Relaxed structures: Ga4B2P5Sb

One point defect at a time was put into Ga4B2P5Sb: P-on-B antisite (site 2 of 2); Ga vacancy (site 1 of 4). The perfect cell has 36 atoms. Its lattice was held, and the atoms relaxed.

A neutral P-on-B antisite (site 2 of 2) in Ga4B2P5Sb (P3m1), 36-atom cell, relaxed in PBE:
{"group": "P31m", "cell": {"a": 6.475, "c": 18.727}, "sites": [["B", "2b", "1/3", "2/3", 0.5197], ["B", "3c", 0, 0.6527, 0.6531], ["Ga", "1a", 0, 0, 0.9838], ["Ga", "2b", "1/3", "2/3", 0.9823], ["Ga", "3c", 0, 0.331, 0.8099], ["Ga", "3c", 0, 0.3366, 0.3683], ["Ga", "3c", 0, 0.6657, 0.1545], ["P", "1a", 0, 0, 0.411], ["P", "1a", 0, 0, 0.5295], ["P", "1a", 0, 0, 0.8583], ["P", "2b", "1/3", "2/3", 0.4138], ["P", "2b", "1/3", "2/3", 0.8563], ["P", "3c", 0, 0.331, 0.6831], ["P", "3c", 0, 0.6143, 0.5495], ["P", "3c", 0, 0.6659, 0.0301], ["Sb", "3c", 0, 0.3326, 0.226]]}

A neutral Ga vacancy (site 1 of 4) in Ga4B2P5Sb (P3m1), 36-atom cell, relaxed in PBE:
{"group": "P31m", "cell": {"a": 6.475, "c": 18.727}, "sites": [["B", "1a", 0, 0, 0.5189], ["B", "2b", "1/3", "2/3", 0.5189], ["B", "3c", 0, 0.6677, 0.6563], ["Ga", "2b", "1/3", "2/3", 0.9866], ["Ga", "3c", 0, 0.3188, 0.8163], ["Ga", "3c", 0, 0.3337, 0.3674], ["Ga", "3c", 0, 0.6575, 0.1425], ["P", "1a", 0, 0, 0.4135], ["P", "1a", 0, 0, 0.8732], ["P", "2b", "1/3", "2/3", 0.4135], ["P", "2b", "1/3", "2/3", 0.8593], ["P", "3c", 0, 0.3321, 0.6879], ["P", "3c", 0, 0.6666, 0.5518], ["P", "3c", 0, 0.7146, 0.0218], ["Sb", "3c", 0, 0.3253, 0.224]]}
